Relaxed structures: Pb2BiNbO6

In Pb2BiNbO6, every Bi atom was replaced by Sb or La. Each began in the structure of Pb2BiNbO6, and the atoms and the lattice relaxed within its symmetry.

Pb2BiNbO6 (P4/mmm), unstable to distortion according to a learned potential, relaxed in PBEsol (VASP):
{"group": "P4/mmm", "cell": {"a": 4.217, "c": 8.412}, "sites": [["Bi", "1d", 0.5, 0.5, 0.5], ["Nb", "1c", 0.5, 0.5, 0], ["O", "2e", 0, 0.5, 0.5], ["O", "2f", 0, 0.5, 0], ["O", "2h", 0.5, 0.5, 0.2279], ["Pb", "2g", 0, 0, 0.2464]]}
